Relaxed structures: BaCa2NSb

The amount of O in BaCa2NSb was varied, by putting it in place of one N atom in cells of 40 and 20 atoms. In each cell the atoms and the lattice relaxed.

BaCa2NSb (P4/mmm), relaxed in SCAN (VASP):
{"group": "P4/mmm", "cell": {"a": 4.972, "c": 5.412}, "sites": [["Ba", "1c", 0.5, 0.5, 0], ["Ca", "2e", 0, 0.5, 0.5], ["N", "1d", 0.5, 0.5, 0.5], ["Sb", "1a", 0, 0, 0]]}

BaCa2NSb (P4/mmm), relaxed in PBEsol (SIESTA):
{"group": "P4/mmm", "cell": {"a": 4.921, "c": 5.378}, "sites": [["Ba", "1c", 0.5, 0.5, 0], ["Ca", "2e", 0, 0.5, 0.5], ["N", "1d", 0.5, 0.5, 0.5], ["Sb", "1a", 0, 0, 0]]}

O substituting for N in BaCa2NSb (P4/mmm), 12.5% O, spin-polarized, relaxed in PBE (VASP):
{"group": "I4/mmm", "cell": {"a": 14.074, "c": 10.91}, "sites": [["Ba", "4d", 0, 0.5, 0.25], ["Ba", "4e", 0, 0, 0.2479], ["Ba", "8f", 0.25, 0.25, 0.25], ["Ca", "8h", 0.1258, 0.1258, 0], ["Ca", "8h", 0.1281, 0.1281, 0.5], ["Ca", "16l", 0.1238, 0.3747, 0.5], ["N", "2a", 0, 0, 0], ["N", "4c", 0, 0.5, 0], ["N", "8h", 0.2494, 0.2494, 0.5], ["O", "2b", 0, 0, 0.5], ["Sb", "16n", 0, 0.2489, 0.2562]]}

O substituting for N in BaCa2NSb (P4/mmm), 12.5% O, spin-polarized, relaxed in PBEsol (SIESTA):
{"group": "I4/mmm", "cell": {"a": 13.883, "c": 10.804}, "sites": [["Ba", "4d", 0, 0.5, 0.25], ["Ba", "4e", 0, 0, 0.252], ["Ba", "8f", 0.25, 0.25, 0.25], ["Ca", "8h", 0.1258, 0.1258, 0.5], ["Ca", "8h", 0.1275, 0.1275, 0], ["Ca", "16l", 0.1239, 0.3746, 0], ["N", "2b", 0, 0, 0.5], ["N", "4c", 0, 0.5, 0], ["N", "8h", 0.2493, 0.2493, 0], ["O", "2a", 0, 0, 0], ["Sb", "16n", 0, 0.249, 0.2437]]}

O substituting for N in BaCa2NSb (P4/mmm), 25% O, spin-polarized, relaxed in PBE (VASP) (doubtful):
{"group": "I4/mmm", "cell": {"a": 9.948, "c": 10.858}, "sites": [["Ba", "4d", 0, 0.5, 0.25], ["Ba", "4e", 0, 0, 0.2521], ["Ca", "8i", 0, 0.2566, 0], ["Ca", "8j", 0, 0.2494, 0.5], ["N", "2b", 0, 0, 0.5], ["N", "4c", 0, 0.5, 0], ["O", "2a", 0, 0, 0], ["Sb", "8f", 0.25, 0.25, 0.25]]}

O substituting for N in BaCa2NSb (P4/mmm), 25% O, spin-polarized, relaxed in SCAN (VASP):
{"group": "I4/mmm", "cell": {"a": 9.911, "c": 10.803}, "sites": [["Ba", "4d", 0, 0.5, 0.25], ["Ba", "4e", 0, 0, 0.2521], ["Ca", "8i", 0, 0.2561, 0], ["Ca", "8j", 0, 0.2497, 0.5], ["N", "2b", 0, 0, 0.5], ["N", "4c", 0, 0.5, 0], ["O", "2a", 0, 0, 0], ["Sb", "8f", 0.25, 0.25, 0.25]]}

O substituting for N in BaCa2NSb (P4/mmm), 25% O, spin-polarized, relaxed in PBEsol (SIESTA):
{"group": "I4/mmm", "cell": {"a": 9.811, "c": 10.73}, "sites": [["Ba", "4d", 0, 0.5, 0.25], ["Ba", "4e", 0, 0, 0.2519], ["Ca", "8i", 0, 0.2556, 0], ["Ca", "8j", 0, 0.2496, 0.5], ["N", "2b", 0, 0, 0.5], ["N", "4c", 0, 0.5, 0], ["O", "2a", 0, 0, 0], ["Sb", "8f", 0.25, 0.25, 0.25]]}
